Crystal record: Mn5Fe5B4Si2 (Cm)

The starting structure is that of Fe5B2Si (I4/mcm), with half of the Fe replaced by Mn in one ordered arrangement.

The DFT code relaxed the cell in PBEsol, with the DFT code's soft PAW datasets, plane waves to 420 eV, Gaussian smearing of 0.1 eV. A copy was also relaxed with the machine-learned potential PET-OMat-S.

Computing times, on virtual CPUs of a shared Intel Xeon (Granite Rapids) server
Method | k-points | One run
PBEsol | 7×7×8 | 2.6 min on 16 CPUs
PET-OMat-S | n/a | under 1 s on 1 CPU
One run is the wall time to compute the 16-atom cell from scratch, at fixed geometry with those k-points, plus any analysis of its bands, orbitals and charges, which differs between methods.

The density of states is a broadened average over interpolated bands, and can be 20% or more from the value at the Fermi level itself. The formation energy's elemental references include antiferromagnetic fcc Mn. The spins were started parallel, and another order may lie lower.

The crystal is monoclinic (Cm). Its primitive cell in POSCAR format:
Mn5Fe5B4Si2
1.0
-1.6543 6.1592 0
6.3775 -0.0003 0
-2.3603 -3.0777 -3.8822
B Si Mn Fe
4 2 5 5
Direct
0.3776 0.3776 0.2586
0.6194 0.6194 0.7424
0.1194 0.1194 0.4966
0.8779 0.8779 0.4974
0.2536 0.7537 0.0031
0.7537 0.2536 0.0031
0.0312 0.3053 0.8328
0.5287 0.8038 0.5009
0.3053 0.0312 0.8328
0.8038 0.5287 0.5009
0.5008 0.5008 0.002
0.6958 0.9688 0.1632
0.196 0.4682 0.5026
0.9688 0.6958 0.1632
0.4682 0.196 0.5026
0.9997 0.9997 0.9977

Formation energy (eV/atom): PBEsol gives −0.447, PET-OMat-S gives −0.408
Spin moment per atom (μB): PBEsol gives 1.04
Volume per atom (Å³): PBEsol gives 9.53, PET-OMat-S gives 9.88
Bulk modulus (GPa): PET-OMat-S gives 196
Density of states within 0.4 eV of E_F (states/eV per atom): PBEsol gives 0.83

It has no band gap in PBEsol, and the states at the Fermi level are mainly Mn d and Fe d.

At 0 K, PET-OMat-S finds no imaginary vibration at the zone centre.